Relaxed structures from a DFT study of interstitial Al in ZnInGaO4 (R3m)

They can include metastable forms and reference structures, such as a clean host or a free molecule. Learned potentials proposed many of the starting structures, and made any amorphous part.

A periodic cell (AlGa9In9O36Zn9, charge +3), relaxed in r2SCAN:
64
Lattice="-4.966 -8.6013 0 4.966 -8.6013 0 -1.6553 -4.7785 8.5883" pbc="T T T"
Zn -4.735 -8.525 0.163
Zn 1.43 -8.493 0.178
Zn -1.629 -3.126 0.167
O 3.294 -9.572 0.427
O 0.003 -15.254 0.522
O 1.606 -12.48 0.521
O -1.666 -6.707 0.525
O -1.692 -12.428 0.587
O -3.255 -9.642 0.591
O -0.055 -9.602 0.56
O 1.642 -6.652 0.56
O 0.074 -3.862 0.589
O -0.018 -17.249 2.388
Ga -0.079 -15.326 2.445
Ga 1.626 -12.372 2.444
O 3.321 -11.459 2.389
O 1.67 -8.629 2.423
Ga -1.594 -6.746 2.434
O -1.677 -14.341 2.486
Ga -1.665 -12.441 2.549
O -0.026 -11.481 2.486
O -1.659 -8.634 2.511
O 0.007 -5.745 2.51
O 1.646 -14.352 2.567
Ga -3.297 -9.59 2.573
Ga -0.017 -9.587 2.556
Ga 3.306 -9.572 2.585
Ga 1.652 -6.69 2.557
Ga 0.012 -3.85 2.573
O -3.315 -11.49 2.698
O -0.103 -15.392 4.399
O 1.675 -12.319 4.399
O -1.573 -6.756 4.411
O -1.65 -18.18 4.486
O -3.308 -15.328 4.48
O -1.577 -12.49 4.534
O 0.017 -9.573 4.479
O -3.332 -9.477 4.528
O -0.098 -3.875 4.529
In 1.638 -14.348 4.75
In -3.312 -11.488 5.493
In -0.021 -17.213 5.608
In -1.67 -14.374 5.575
In 0.01 -11.468 5.574
In 3.292 -11.474 5.606
In -1.639 -8.615 5.554
In 1.655 -8.621 5.556
In 0.003 -5.771 5.556
O -1.652 -16.256 6.622
O 0.212 -13.521 6.644
O -3.327 -13.389 6.593
O -4.959 -10.536 6.589
O -1.671 -10.523 6.589
O 1.648 -10.54 6.622
O -0.022 -7.653 6.596
O -3.314 -7.415 6.671
O -1.867 -4.916 6.68
Al 1.646 -14.347 7.297
Zn -4.953 -10.543 8.525
Zn -1.657 -10.52 8.548
Zn 0.016 -7.682 8.543
Zn -1.721 -16.273 8.586
Zn -3.321 -13.411 8.554
Zn 1.622 -10.48 8.586

A periodic cell (AlGa9In9O36Zn9, charge +1), relaxed in r2SCAN:
64
Lattice="-4.966 -8.6013 0 4.966 -8.6013 0 -1.6553 -4.7785 8.5883" pbc="T T T"
Zn -4.766 -8.52 0.135
Zn -1.624 -3.08 0.125
Zn 1.458 -8.485 0.161
O 3.317 -9.565 0.444
O 0.006 -15.205 0.517
O 1.589 -12.467 0.514
O -1.647 -12.429 0.524
O -1.652 -6.69 0.475
O -3.221 -9.595 0.577
O -0.079 -9.597 0.578
O 1.658 -6.598 0.575
O 0.075 -3.875 0.579
O -0.006 -17.203 2.396
Ga -0.084 -15.307 2.407
Ga 1.631 -12.335 2.405
O 3.312 -11.458 2.412
O 1.656 -8.597 2.397
Ga -1.568 -6.736 2.372
O -1.662 -14.327 2.54
O 1.677 -14.34 2.526
Ga -1.659 -12.418 2.492
O -3.301 -11.472 2.527
O -0.008 -11.46 2.531
Ga -3.281 -9.573 2.524
Ga -0.015 -9.563 2.537
Ga 3.306 -9.551 2.502
Ga 1.657 -6.667 2.536
O -0.003 -5.748 2.548
Ga 0.029 -3.836 2.524
O -1.642 -8.584 2.56
Al 1.671 -14.338 4.334
O -1.651 -18.152 4.428
O 0.128 -15.233 4.405
O 1.667 -12.555 4.405
O -5.003 -12.422 4.441
O -1.64 -12.426 4.445
O -3.333 -9.521 4.439
O -1.766 -6.618 4.441
O -3.308 -15.309 4.463
O 0.023 -9.547 4.463
In 0.016 -17.201 5.538
In -1.656 -14.308 5.511
In -3.312 -11.462 5.494
In -0.021 -11.474 5.517
In 3.321 -11.475 5.53
In -1.668 -8.595 5.512
In 1.655 -8.594 5.543
In -0.007 -5.72 5.522
O -1.625 -16.221 6.543
O -3.321 -13.368 6.545
O -4.967 -10.508 6.542
O -1.668 -10.499 6.545
O 1.656 -10.542 6.539
O -0.03 -7.625 6.567
O -0.208 -13.256 6.748
O -3.306 -7.854 6.736
O -1.467 -4.665 6.742
In 1.641 -14.321 6.908
Zn -1.687 -16.234 8.504
Zn -3.304 -13.395 8.475
Zn -4.954 -10.518 8.459
Zn -1.634 -10.507 8.475
Zn 1.635 -10.489 8.499
Zn 0.01 -7.652 8.537

A periodic cell (AlGa9In9O36Zn9, charge +2, atomic moments summing to 0.7 μB), relaxed in r2SCAN:
64
Lattice="-4.966 -8.6013 0 4.966 -8.6013 0 -1.6553 -4.7785 8.5883" pbc="T T T"
Zn -4.758 -8.516 0.138
Zn -1.622 -3.083 0.134
Zn 1.452 -8.482 0.169
O 3.321 -9.561 0.433
O 0.001 -15.208 0.511
O 1.59 -12.462 0.509
O -1.649 -12.425 0.533
O -1.651 -6.691 0.469
O -3.225 -9.595 0.584
O -0.079 -9.597 0.578
O 1.654 -6.597 0.575
O 0.076 -3.873 0.584
O -0.008 -17.2 2.405
Ga -0.088 -15.308 2.401
Ga 1.631 -12.332 2.4
O 3.308 -11.455 2.41
O 1.659 -8.599 2.395
Ga -1.564 -6.739 2.361
O -1.659 -14.328 2.545
O 1.676 -14.342 2.502
Ga -1.659 -12.417 2.5
O -3.301 -11.471 2.546
O -0.003 -11.463 2.54
Ga -3.282 -9.572 2.531
Ga -0.014 -9.563 2.537
Ga 3.306 -9.549 2.502
Ga 1.657 -6.668 2.535
Ga 0.029 -3.835 2.531
O -1.642 -8.582 2.565
O -0.006 -5.749 2.558
Al 1.674 -14.341 4.295
O -1.654 -18.153 4.426
O 0.14 -15.227 4.415
O 1.671 -12.57 4.415
O -5.011 -12.424 4.449
O -3.332 -9.514 4.449
O -3.306 -15.314 4.462
O -1.632 -12.432 4.456
O 0.026 -9.546 4.462
O -1.776 -6.615 4.451
In 0.01 -17.203 5.532
In -1.658 -14.313 5.505
In -3.313 -11.463 5.49
In -0.016 -11.471 5.509
In 3.319 -11.469 5.528
In -1.663 -8.597 5.506
In 1.656 -8.598 5.543
In -0.004 -5.724 5.51
O -1.62 -16.219 6.542
O -3.321 -13.371 6.544
O 1.654 -10.55 6.541
O -4.966 -10.508 6.544
O -1.665 -10.5 6.544
O -0.034 -7.622 6.566
O -0.163 -13.282 6.74
O -3.309 -7.808 6.729
O -1.507 -4.688 6.732
In 1.644 -14.322 6.913
Zn -1.692 -16.236 8.505
Zn -3.307 -13.399 8.474
Zn -4.956 -10.517 8.461
Zn -1.635 -10.502 8.475
Zn 1.63 -10.481 8.502
Zn 0.012 -7.65 8.537

A periodic cell (AlGa9In9O36Zn9, charge +3), relaxed in r2SCAN:
64
Lattice="-4.966 -8.6013 0 4.966 -8.6013 0 -1.6553 -4.7785 8.5883" pbc="T T T"
Zn -1.637 -14.309 0.006
Zn 0.02 -11.441 0.004
Zn -1.573 -8.595 0.019
Zn 0.068 -5.752 0.017
Zn 0.104 -16.954 0.192
Zn 3.182 -11.626 0.191
Al -3.18 -11.505 0.254
O -3.281 -9.688 0.502
O 3.464 -9.607 0.471
O 0.161 -3.726 0.501
O 0.057 -15.126 0.628
O 1.575 -12.499 0.628
O -1.675 -12.374 0.551
O 0.075 -9.549 0.559
O -1.618 -6.673 0.592
O 1.716 -6.702 0.56
O 0.082 -17.174 2.408
O -3.249 -11.465 2.367
O 3.361 -11.494 2.408
O -1.625 -14.307 2.535
O 0.024 -11.451 2.534
Ga 3.396 -9.567 2.532
Ga 0.078 -9.543 2.529
O -1.613 -8.609 2.488
O 1.759 -8.622 2.466
Ga 1.716 -6.706 2.529
O 0.062 -5.708 2.49
Ga 0.032 -15.245 2.583
Ga -1.588 -12.424 2.616
Ga 1.666 -12.416 2.582
Ga -3.254 -9.543 2.578
Ga -1.592 -6.687 2.551
Ga 0.05 -3.819 2.578
O 1.718 -14.333 2.702
O -1.561 -18.174 4.459
O -3.277 -15.331 4.506
O -0.002 -15.348 4.502
O -4.912 -12.38 4.491
O -1.629 -12.401 4.528
O 1.736 -12.336 4.502
O -3.287 -9.568 4.491
O 0.083 -9.508 4.505
O -1.542 -6.717 4.533
In 1.653 -14.294 5.333
In -1.598 -8.659 5.494
In 1.743 -8.615 5.55
In 0.112 -5.697 5.495
In 0.036 -17.208 5.589
In -1.61 -14.332 5.601
In -3.256 -11.462 5.626
In 0.053 -11.451 5.601
In 3.366 -11.438 5.59
O -1.623 -16.258 6.636
O -3.277 -13.382 6.643
O 0.091 -13.394 6.582
O -4.917 -10.502 6.632
O -1.603 -10.482 6.641
O 1.713 -10.476 6.638
O -3.208 -7.614 6.673
O -1.596 -4.823 6.674
O -0.077 -7.563 6.935
Zn -1.774 -6.581 7.566
Zn 0.087 -13.392 8.554
Zn -4.888 -10.52 8.571

A periodic cell (AlGa25In25O100Zn25, charge +3), relaxed in r2SCAN:
176
Lattice="-8.2766 -4.7785 8.5883 0 9.557 8.5883 -8.2766 4.7785 -8.5883" pbc="T T T"
Ga -9.95 3.804 -6.059
Ga -6.632 3.825 -6.063
O -8.307 4.745 -6.023
Ga -8.343 6.648 -6.014
O -9.955 3.784 -4.056
O -6.604 3.837 -4.117
O -8.264 6.704 -4.1
In -13.262 1.853 -3.111
In -6.61 1.909 -3.061
In -3.323 1.91 -3.069
In -11.545 4.827 -3.112
In -9.897 1.892 -3.027
In -8.262 4.779 -3.038
In -4.966 4.78 -3.027
In -9.93 7.677 -3.045
In -6.62 7.654 -2.997
In -8.275 10.513 -3.039
O -8.28 2.864 -1.98
O -4.964 2.862 -1.99
O -9.936 5.749 -1.993
O -6.616 5.737 -1.98
O -8.281 8.615 -1.976
O -11.729 2.952 -1.674
Zn -13.422 3.928 -1.031
Zn -8.234 2.874 -0.021
Zn -4.972 2.863 -0.026
Zn -1.738 2.861 -0.022
Zn -6.615 5.737 -0.004
Zn -3.305 5.728 0.016
Zn -9.909 5.755 -0.031
Zn -8.287 8.613 0.002
Zn -4.972 8.606 0.025
Zn -6.634 11.474 0.002
Zn -15.102 2.686 0.171
Al -11.505 2.821 0.209
Zn -13.188 6.005 0.171
O -9.993 1.948 0.489
O -13.135 2.014 0.474
O -11.622 4.636 0.476
O -8.29 4.772 0.541
O -4.969 4.766 0.545
O -9.97 7.648 0.55
O -6.64 7.645 0.543
O -6.624 1.88 0.552
O -3.344 1.881 0.565
O -8.298 10.527 0.554
O -11.568 2.856 2.316
O -13.253 0.036 2.436
O -14.922 2.83 2.385
O -9.968 5.726 2.433
O -13.223 5.776 2.385
Ga -8.279 -0.965 2.501
Ga -4.961 -0.957 2.526
Ga -11.59 -0.948 2.515
O -9.923 0.018 2.46
Ga -6.613 1.92 2.5
Ga -3.332 1.916 2.522
O -8.287 2.853 2.459
O -4.974 2.872 2.501
O -1.683 2.866 2.533
Ga -14.874 4.765 2.525
Ga -8.284 4.779 2.515
Ga -4.966 4.784 2.513
Ga -1.643 4.776 2.51
O -6.633 5.728 2.488
O -3.298 5.727 2.474
Ga -6.625 7.645 2.511
Ga -3.309 7.646 2.503
Ga -9.939 7.655 2.525
O -8.288 8.599 2.49
O -4.968 8.602 2.471
Ga -11.58 10.541 2.529
Ga -8.276 10.513 2.522
Ga -4.967 10.517 2.51
O -9.93 11.468 2.547
O -6.626 11.479 2.49
O -6.618 -0.001 2.631
O -3.315 0 2.596
Ga -13.251 1.908 2.563
Ga -9.899 1.893 2.574
Ga -11.59 4.789 2.562
Ga -13.239 7.726 2.574
O -11.572 8.648 2.566
O -14.863 4.759 4.445
O -3.315 7.65 4.443
O -8.332 -0.986 4.468
O -4.951 -0.963 4.546
O -11.597 -0.93 4.454
O -13.229 1.948 4.463
O -9.962 1.93 4.482
O -3.342 1.947 4.492
O -6.623 1.978 4.466
O -11.612 4.75 4.462
O -8.304 4.777 4.454
O -4.966 4.799 4.458
O -1.635 4.799 4.454
O -13.248 7.63 4.488
O -9.935 7.625 4.471
O -6.623 7.647 4.451
O -8.267 10.507 4.471
O -4.967 10.515 4.451
O -11.564 10.556 4.532
In -6.697 0.046 5.338
In -8.317 -2.882 5.544
In -4.973 2.912 5.543
In -6.626 5.748 5.522
In -3.31 5.753 5.519
In -14.923 8.587 5.543
In -11.581 8.591 5.548
In -8.269 8.594 5.528
In -4.966 8.603 5.519
In -1.67 8.593 5.519
In -9.958 0.002 5.571
In -11.595 2.872 5.621
In -8.291 2.892 5.571
In -13.249 5.731 5.591
In -9.934 5.736 5.562
O -9.942 -1.919 6.604
O -8.257 0.947 6.572
O -11.596 0.952 6.623
O -13.25 3.829 6.632
O -9.933 3.835 6.623
O -6.62 3.837 6.604
O -3.316 3.841 6.596
O -14.91 6.69 6.612
O -11.588 6.688 6.608
O -8.273 6.693 6.6
O -4.968 6.699 6.588
O -1.662 6.696 6.593
O -13.256 9.555 6.595
O -9.933 9.563 6.608
O -6.618 9.555 6.584
O -3.317 9.556 6.586
O -6.59 -1.884 6.673
O -4.973 0.917 6.672
Zn -4.969 6.716 8.543
Zn -6.602 9.547 8.53
Zn -3.329 9.549 8.54
Zn -8.248 0.942 8.55
Zn -9.92 3.826 8.604
Zn -6.656 3.901 8.566
Zn -3.267 3.922 8.55
Zn -11.586 6.686 8.584
Zn -8.275 6.701 8.565
Zn -1.661 6.695 8.552
Zn -13.247 9.528 8.556
Zn -9.914 9.519 8.567
Zn -0.06 9.474 8.551
O -6.51 -0.063 9.04
O -9.899 -0.018 9.123
O -11.58 2.866 9.125
O -8.242 2.852 9.124
O -9.922 5.747 9.134
O -13.249 5.753 9.131
O -14.916 8.636 9.138
O -11.587 8.618 9.13
O -8.25 8.623 9.142
O -8.428 -2.971 9.183
O -4.95 3.054 9.184
O -6.611 5.782 9.154
O -3.323 5.788 9.159
O -4.975 8.61 9.172
O -1.704 8.587 9.159
O -8.226 0.927 11.013
Ga -8.267 2.859 11.099
O -9.918 3.817 11.062
O -6.633 3.85 11.121
Ga -9.936 5.734 11.101
Ga -6.635 5.752 11.111
O -11.587 6.704 11.077
O -8.284 6.697 11.089
O -4.968 6.697 11.183
O -8.282 2.841 13.043
O -9.947 5.726 13.046
O -6.666 5.747 13.081
O -8.293 4.776 15.184

A periodic cell (AlGa9In9O36Zn9, charge +3), relaxed in HSE06:
64
Lattice="-4.966 -8.6013 0 4.966 -8.6013 0 -1.6553 -4.7785 8.5883" pbc="T T T"
Zn -1.573 -8.598 0.013
Zn 0.072 -5.75 0.012
Zn 0.104 -16.962 0.197
Zn 3.188 -11.622 0.196
Al -3.19 -11.5 0.243
O -3.283 -9.69 0.511
O 3.474 -9.613 0.467
O 0.162 -3.724 0.51
O 0.052 -15.136 0.63
O 1.581 -12.49 0.63
O -1.687 -12.368 0.552
O 0.076 -9.55 0.564
O -1.616 -6.674 0.589
O 1.72 -6.702 0.564
O 0.079 -17.174 2.419
O -3.255 -11.462 2.375
O 3.36 -11.492 2.418
O -1.621 -14.305 2.546
O 0.024 -11.455 2.547
Ga 3.395 -9.567 2.535
Ga 0.075 -9.546 2.529
O -1.613 -8.608 2.499
O 1.758 -8.621 2.475
Ga -1.592 -6.687 2.545
Ga 1.717 -6.702 2.529
O 0.062 -5.709 2.5
Ga 0.037 -15.244 2.583
Ga -1.594 -12.421 2.624
Ga 1.667 -12.421 2.583
Ga -3.254 -9.54 2.585
Ga 0.047 -3.822 2.586
O 1.72 -14.334 2.695
O -1.561 -18.174 4.461
O -3.28 -15.33 4.51
O 0.005 -15.341 4.504
O -4.913 -12.387 4.497
O -1.627 -12.402 4.53
O 1.735 -12.345 4.504
O -3.283 -9.564 4.496
O 0.083 -9.506 4.51
O -1.55 -6.712 4.534
In 1.654 -14.296 5.341
In -1.598 -8.654 5.501
In 1.749 -8.617 5.541
In 0.108 -5.698 5.502
In 0.04 -17.208 5.584
In -1.612 -14.331 5.6
In -3.254 -11.462 5.623
In 0.052 -11.45 5.599
In 3.369 -11.442 5.585
O -1.619 -16.257 6.622
O -3.271 -13.379 6.63
O 0.086 -13.39 6.57
O -4.916 -10.502 6.623
O -1.602 -10.488 6.63
O 1.717 -10.48 6.621
O -3.206 -7.615 6.668
O -1.595 -4.825 6.669
O -0.084 -7.558 6.927
Zn -1.768 -6.586 7.544
Zn -3.294 -19.083 8.586
Zn -1.641 -16.22 8.586
Zn 0.09 -13.394 8.551
Zn -4.894 -10.516 8.569

A periodic cell (AlGa9In9O36Zn9, charge +2, net moment 1 μB), relaxed in HSE06:
64
Lattice="-4.966 -8.6013 0 4.966 -8.6013 0 -1.6553 -4.7785 8.5883" pbc="T T T"
Zn -4.757 -8.537 0.156
Zn 1.453 -8.507 0.17
Zn -1.626 -3.108 0.158
O 3.296 -9.572 0.41
O 0.007 -15.259 0.531
O 1.613 -12.479 0.532
O -1.662 -6.709 0.527
O -1.682 -12.431 0.584
O -3.257 -9.631 0.599
O -0.052 -9.595 0.568
O 1.642 -6.659 0.567
O 0.07 -3.864 0.598
O -0.028 -17.254 2.389
Ga -0.084 -15.328 2.444
Ga 1.628 -12.366 2.445
O 3.323 -11.45 2.39
O 1.673 -8.632 2.423
Ga -1.592 -6.748 2.434
O -1.68 -14.339 2.491
Ga -1.664 -12.44 2.547
O -0.027 -11.478 2.492
O -1.659 -8.633 2.517
O 0.007 -5.746 2.516
O 1.645 -14.352 2.566
Ga -3.298 -9.589 2.577
Ga -0.02 -9.585 2.56
Ga 3.302 -9.573 2.61
Ga 1.651 -6.69 2.559
Ga 0.016 -3.849 2.577
O -3.312 -11.489 2.684
O -0.109 -15.395 4.396
O 1.673 -12.312 4.398
O -1.572 -6.758 4.414
O -1.654 -18.18 4.504
O -3.31 -15.329 4.484
O -1.583 -12.486 4.54
O 0.016 -9.571 4.484
O -3.334 -9.481 4.534
O -0.095 -3.872 4.534
In 1.636 -14.348 4.728
In -3.312 -11.488 5.503
In -0.024 -17.213 5.606
In -1.674 -14.375 5.57
In 0.007 -11.463 5.57
In 3.29 -11.474 5.606
In -1.635 -8.614 5.553
In 1.65 -8.619 5.557
In 0.003 -5.776 5.554
O -1.655 -16.256 6.613
O 0.206 -13.518 6.639
O -3.329 -13.39 6.586
O -4.959 -10.537 6.584
O -1.673 -10.522 6.586
O 1.646 -10.538 6.612
O -0.019 -7.655 6.597
O -3.312 -7.429 6.673
O -1.859 -4.914 6.678
Al 1.648 -14.351 7.271
Zn -4.954 -10.541 8.522
Zn -1.71 -16.266 8.58
Zn -3.32 -13.414 8.551
Zn -1.651 -10.519 8.551
Zn 1.625 -10.489 8.579
Zn 0.016 -7.677 8.552

A periodic cell (AlGa9In9O36Zn9, charge +1), relaxed in HSE06:
64
Lattice="-4.966 -8.6013 0 4.966 -8.6013 0 -1.6553 -4.7785 8.5883" pbc="T T T"
Zn -4.774 -8.519 0.133
Zn -1.627 -3.068 0.134
Zn 1.463 -8.487 0.157
O 3.306 -9.548 0.405
O 0.013 -15.207 0.536
O 1.592 -12.473 0.536
O -1.648 -12.425 0.523
O -1.655 -6.687 0.488
O -3.231 -9.596 0.588
O -0.068 -9.593 0.581
O 1.654 -6.609 0.581
O 0.078 -3.868 0.587
O -0.022 -17.214 2.387
Ga -0.084 -15.306 2.42
Ga 1.631 -12.337 2.42
O 3.314 -11.437 2.381
O 1.664 -8.602 2.423
Ga -1.575 -6.733 2.385
O -1.67 -14.322 2.504
O 1.68 -14.342 2.546
Ga -1.657 -12.419 2.493
O -3.294 -11.474 2.531
O -0.015 -11.457 2.505
Ga -3.28 -9.574 2.529
Ga -0.021 -9.567 2.541
Ga 3.307 -9.551 2.527
O -1.639 -8.591 2.522
Ga 1.656 -6.661 2.541
O 0.002 -5.746 2.524
Ga 0.034 -3.833 2.528
O -1.647 -18.16 4.445
O 0.101 -15.247 4.365
Al 1.67 -14.338 4.373
O 1.673 -12.525 4.366
O -5.006 -12.419 4.436
O -1.638 -12.43 4.446
O -3.329 -9.52 4.437
O -1.741 -6.637 4.405
O -3.304 -15.298 4.465
O 0.011 -9.553 4.466
In 0.019 -17.197 5.543
In -1.653 -14.308 5.53
In -3.309 -11.465 5.491
In -0.019 -11.478 5.529
In 3.319 -11.48 5.547
In -1.67 -8.592 5.531
In 1.657 -8.599 5.513
In -0.012 -5.72 5.527
O -1.63 -16.227 6.537
O -3.324 -13.369 6.54
O -4.962 -10.51 6.53
O -1.667 -10.501 6.541
O 1.654 -10.538 6.539
O -0.018 -7.63 6.553
O -0.265 -13.223 6.759
O -3.306 -7.923 6.756
O -1.408 -4.639 6.755
In 1.637 -14.321 6.87
Zn -1.684 -16.237 8.51
Zn -3.305 -13.399 8.484
Zn -4.954 -10.516 8.456
Zn -1.634 -10.503 8.485
Zn 1.633 -10.488 8.511
Zn 0.019 -7.652 8.533

A periodic cell (AlGa9In9O36Zn9, charge +2, net moment 1 μB), relaxed in HSE06:
64
Lattice="-4.966 -8.6013 0 4.966 -8.6013 0 -1.6553 -4.7785 8.5883" pbc="T T T"
Zn -4.763 -8.518 0.14
Zn -1.624 -3.08 0.137
Zn 1.457 -8.483 0.167
O 3.318 -9.559 0.423
O 0.006 -15.214 0.52
O 1.594 -12.462 0.519
O -1.646 -12.427 0.53
O -1.65 -6.691 0.471
O -3.231 -9.594 0.592
O -0.071 -9.593 0.579
O 1.655 -6.605 0.579
O 0.074 -3.867 0.592
O -0.018 -17.203 2.407
Ga -0.09 -15.308 2.404
Ga 1.63 -12.331 2.403
O 3.306 -11.447 2.409
O 1.664 -8.602 2.406
Ga -1.566 -6.737 2.359
O -1.662 -14.33 2.537
O 1.677 -14.343 2.501
Ga -1.655 -12.42 2.494
O -0.004 -11.46 2.534
Ga -3.281 -9.571 2.536
Ga -0.017 -9.563 2.538
Ga 3.305 -9.55 2.523
Ga 1.655 -6.666 2.538
Ga 0.03 -3.835 2.536
O -3.296 -11.473 2.554
O -1.64 -8.581 2.554
O -0.006 -5.751 2.552
Al 1.673 -14.341 4.291
O -1.652 -18.156 4.441
O 0.133 -15.227 4.403
O 1.669 -12.564 4.403
O -1.772 -6.618 4.444
O -3.308 -15.306 4.462
O -5.01 -12.425 4.453
O -1.631 -12.433 4.455
O -3.329 -9.514 4.452
O 0.018 -9.547 4.462
In 0.01 -17.201 5.531
In -1.661 -14.313 5.511
In -3.309 -11.465 5.492
In -0.018 -11.468 5.513
In 3.318 -11.471 5.53
In -1.663 -8.594 5.512
In 1.655 -8.597 5.523
In -0.007 -5.725 5.514
O -1.623 -16.22 6.532
O -3.323 -13.371 6.541
O -4.963 -10.51 6.535
O -1.665 -10.498 6.542
O 1.653 -10.546 6.533
O -0.029 -7.624 6.555
O -0.167 -13.279 6.732
O -3.31 -7.816 6.728
O -1.504 -4.686 6.73
In 1.641 -14.323 6.907
Zn -1.69 -16.235 8.505
Zn -3.308 -13.403 8.481
Zn -4.957 -10.515 8.459
Zn -1.631 -10.499 8.482
Zn 1.631 -10.484 8.504
Zn 0.018 -7.653 8.538

A periodic cell (AlGa9In9O36Zn9, charge +3), relaxed in DD-RSH-CAM:
64
Lattice="-4.966 -8.6013 0 4.966 -8.6013 0 -1.6553 -4.7785 8.5883" pbc="T T T"
Zn -1.574 -8.602 0.013
Zn 0.075 -5.747 0.012
Zn 0.1 -16.971 0.215
Zn 3.194 -11.614 0.214
Al -3.197 -11.496 0.251
O -3.292 -9.701 0.518
O 3.484 -9.619 0.468
O 0.167 -3.71 0.518
O 0.051 -15.144 0.64
O 1.587 -12.484 0.64
O -1.705 -12.357 0.559
O 0.075 -9.554 0.573
O -1.619 -6.673 0.595
O 1.724 -6.699 0.573
O 0.079 -17.174 2.422
O -3.257 -11.461 2.386
O 3.36 -11.492 2.422
O -1.621 -14.303 2.547
O 0.023 -11.456 2.547
Ga 3.396 -9.567 2.538
Ga 0.074 -9.547 2.53
O -1.615 -8.609 2.497
O 1.76 -8.622 2.474
Ga -1.592 -6.688 2.547
Ga 1.717 -6.7 2.53
O 0.061 -5.707 2.498
Ga 0.038 -15.242 2.586
Ga -1.597 -12.419 2.627
Ga 1.666 -12.423 2.586
Ga -3.255 -9.542 2.591
Ga 0.048 -3.821 2.591
O 1.72 -14.334 2.686
O -1.557 -18.176 4.459
O -3.284 -15.331 4.512
O 0.011 -15.338 4.503
O -4.915 -12.391 4.498
O -1.628 -12.401 4.526
O 1.736 -12.353 4.502
O -3.28 -9.56 4.497
O 0.082 -9.503 4.511
O -1.553 -6.71 4.534
In 1.651 -14.294 5.338
In -1.598 -8.654 5.498
In 1.758 -8.622 5.526
In 0.108 -5.699 5.498
In 0.042 -17.208 5.575
In -1.611 -14.329 5.59
In -3.252 -11.463 5.615
In 0.052 -11.451 5.589
In 3.37 -11.444 5.576
O -1.617 -16.259 6.608
O -3.268 -13.38 6.617
O 0.08 -13.386 6.559
O -4.916 -10.502 6.611
O -1.6 -10.491 6.617
O 1.72 -10.481 6.608
O -3.193 -7.611 6.666
O -1.592 -4.838 6.667
O -0.097 -7.55 6.938
Zn -1.765 -6.587 7.537
Zn -3.29 -19.077 8.587
Zn -1.644 -16.226 8.587
Zn 0.09 -13.394 8.554
Zn -4.903 -10.511 8.569

A periodic cell (AlGa9In9O36Zn9, charge +2, net moment 1 μB), relaxed in DD-RSH-CAM:
64
Lattice="-4.966 -8.6013 0 4.966 -8.6013 0 -1.6553 -4.7785 8.5883" pbc="T T T"
Zn -4.77 -8.52 0.148
Zn -1.625 -3.073 0.146
Zn 1.462 -8.486 0.177
O 3.317 -9.558 0.412
O 0.008 -15.217 0.534
O 1.598 -12.463 0.534
O -1.647 -12.426 0.542
O -1.65 -6.69 0.485
O -3.235 -9.591 0.602
O -0.069 -9.59 0.588
O 1.654 -6.609 0.589
O 0.069 -3.866 0.602
O -0.022 -17.203 2.399
Ga -0.089 -15.308 2.409
Ga 1.629 -12.332 2.408
O 3.304 -11.443 2.401
O 1.665 -8.603 2.406
Ga -1.565 -6.738 2.366
O -1.662 -14.33 2.529
O 1.678 -14.343 2.505
Ga -1.655 -12.42 2.501
O -0.004 -11.46 2.526
Ga -3.28 -9.571 2.539
Ga -0.019 -9.565 2.539
Ga 3.305 -9.55 2.525
O -1.639 -8.581 2.546
Ga 1.656 -6.663 2.54
O -0.005 -5.751 2.544
Ga 0.03 -3.836 2.539
O -3.296 -11.473 2.552
Al 1.673 -14.341 4.278
O -1.65 -18.157 4.439
O 0.141 -15.224 4.39
O 1.671 -12.573 4.39
O -1.778 -6.615 4.433
O -3.308 -15.303 4.46
O -5.011 -12.426 4.453
O -1.629 -12.434 4.46
O -3.328 -9.512 4.452
O 0.015 -9.548 4.459
In 0.012 -17.204 5.53
In -1.661 -14.311 5.511
In -3.31 -11.464 5.488
In -0.02 -11.468 5.512
In 3.32 -11.471 5.529
In -1.665 -8.595 5.512
In 1.655 -8.598 5.507
In -0.007 -5.722 5.513
O -1.623 -16.221 6.52
O -3.323 -13.371 6.534
O -4.963 -10.51 6.528
O -1.665 -10.499 6.535
O 1.654 -10.547 6.521
O -0.03 -7.624 6.542
O -0.163 -13.281 6.734
O -3.31 -7.812 6.73
O -1.508 -4.688 6.732
In 1.641 -14.323 6.901
Zn -1.688 -16.237 8.51
Zn -3.308 -13.404 8.486
Zn -4.959 -10.513 8.463
Zn -1.629 -10.497 8.488
Zn 1.634 -10.485 8.51
Zn 0.018 -7.653 8.544

A periodic cell (AlGa9In9O36Zn9, charge +1), relaxed in DD-RSH-CAM:
64
Lattice="-4.966 -8.6013 0 4.966 -8.6013 0 -1.6553 -4.7785 8.5883" pbc="T T T"
Zn -4.778 -8.52 0.143
Zn -1.628 -3.064 0.143
Zn 1.468 -8.49 0.168
O 3.306 -9.549 0.398
O 0.014 -15.21 0.545
O 1.595 -12.472 0.544
O -1.65 -12.424 0.532
O -1.654 -6.687 0.499
O -3.233 -9.593 0.596
O -0.067 -9.59 0.588
O 1.653 -6.611 0.588
O 0.074 -3.868 0.595
O -0.026 -17.214 2.382
Ga -0.086 -15.307 2.421
Ga 1.63 -12.336 2.42
O 3.312 -11.434 2.378
O 1.665 -8.603 2.42
Ga -1.571 -6.735 2.39
O -1.669 -14.323 2.502
O 1.68 -14.343 2.538
Ga -1.656 -12.419 2.497
O -3.295 -11.474 2.533
O -0.014 -11.457 2.503
Ga -3.28 -9.573 2.53
Ga -0.023 -9.568 2.54
Ga 3.307 -9.551 2.53
O -1.639 -8.592 2.523
Ga 1.657 -6.659 2.54
O 0.003 -5.746 2.523
Ga 0.033 -3.835 2.529
Al 1.671 -14.339 4.336
O -1.646 -18.161 4.444
O 0.117 -15.24 4.358
O 1.673 -12.542 4.359
O -5.006 -12.42 4.437
O -1.637 -12.43 4.448
O -3.329 -9.519 4.438
O -1.755 -6.629 4.4
O -3.304 -15.296 4.463
O 0.01 -9.554 4.463
In 0.02 -17.199 5.545
In -1.655 -14.304 5.533
In -3.309 -11.466 5.489
In -0.022 -11.478 5.533
In 3.321 -11.481 5.546
In -1.671 -8.593 5.532
In 1.657 -8.599 5.503
In -0.011 -5.718 5.53
O -1.627 -16.226 6.525
O -3.324 -13.369 6.535
O -4.961 -10.511 6.525
O -1.668 -10.5 6.535
O 1.655 -10.541 6.527
O -0.02 -7.629 6.541
O -0.241 -13.236 6.753
O -3.306 -7.9 6.75
O -1.43 -4.65 6.75
In 1.639 -14.322 6.868
Zn -1.684 -16.238 8.517
Zn -3.306 -13.398 8.493
Zn -4.956 -10.515 8.462
Zn -1.634 -10.503 8.493
Zn 1.635 -10.487 8.518
Zn 0.018 -7.652 8.542
